Crystal record: BaIrZn3 (I4mm)

BaIrZn3 was built from BaPtZn3 (I4mm) by replacing Pt by Ir.

Method
Structure relaxed by r2SCAN in our DFT code. Relaxed separately: the hybrid HSE06 (our DFT code).

Computing times, on virtual CPUs of a shared AMD EPYC server
Method | k-points | One run
r2SCAN (our DFT code) | 8×8×8 | 59 s on 1 CPU
r2SCAN-L (VASP) | 8×8×8 | not given
r2SCAN+SOC (our DFT code) | 8×8×8 | 2 min on 1 CPU
HSE06 (our DFT code) | 7×7×7 | 65 s on 4 CPUs
One run is the wall time to compute the 5-atom cell from scratch, at fixed geometry with those k-points, plus any analysis of its bands, orbitals and charges, which differs between methods.

The plasma energy is the unscreened one, from the bands' slopes on the Fermi surface, which was sampled on a fine grid of its own, and not on the k-mesh. It is not the plasmon's energy, which is shifted by transitions between bands. Among metals that have been measured, Drude fits to optical data mostly come within 10% of such values for simple and noble metals. They are up to about 40% lower for transition metals and their compounds, and lower still for strongly correlated ones. The mean over directions is a root mean square. Spin-orbit coupling can matter with Ir: in tests on metals with 5d elements, it lowered the plasma energy by 5% typically and 17% at most. The product ρλ of resistivity and mean free path follows from the Fermi surface alone, which was sampled on a fine grid of its own, and not on the k-mesh. It assumes one mean free path λ for all electrons, and gives neither ρ nor λ by itself. The smaller it is, the less resistivity a thin film's or wire's surfaces add. As a guide to real films it is rough: among metals that have been measured, fits to resistivity against thickness match it for some, and are larger for most, at times tenfold. The mean over directions is a harmonic one, and can be far from the value in any one direction: here the values in the basal plane and along c differ by a factor of up to 1.7. Spin-orbit coupling can matter with Ir: in tests on W and Pt, it raised ρλ by 10 to 25%. HSE06 tends to make a metal's bands too wide and its moments too large, so a GGA is often nearer to measurement.

Structure
Tetragonal, I4mm (No. 107), with a = 4.704 Å, c = 9.845 Å
Zn 2a (0, 0, 0.392), 4b (0, 1/2, 0.230)
Ba 2a (0, 0, 0.994)
Ir 2a (0, 0, 0.643)

Properties
Formation energy (eV/atom): r2SCAN gives −0.216, HSE06 gives −0.209
Volume per atom (Å³): r2SCAN gives 21.78, HSE06 gives 22.71
Drude plasma energy (mean over directions), in eV: r2SCAN gives 3.60
Resistivity times mean free path, ρλ (mean over directions), in 10⁻¹⁶ Ω m²: r2SCAN gives 18.5

It has no band gap in r2SCAN. It has none in HSE06 either. LDA in the program VASP has no result, as it relaxes the crystal to another structure.

Stability
At 0 K, PBEsol in our DFT code finds an imaginary vibration in a supercell of 135 atoms, which may only come from too few k-points.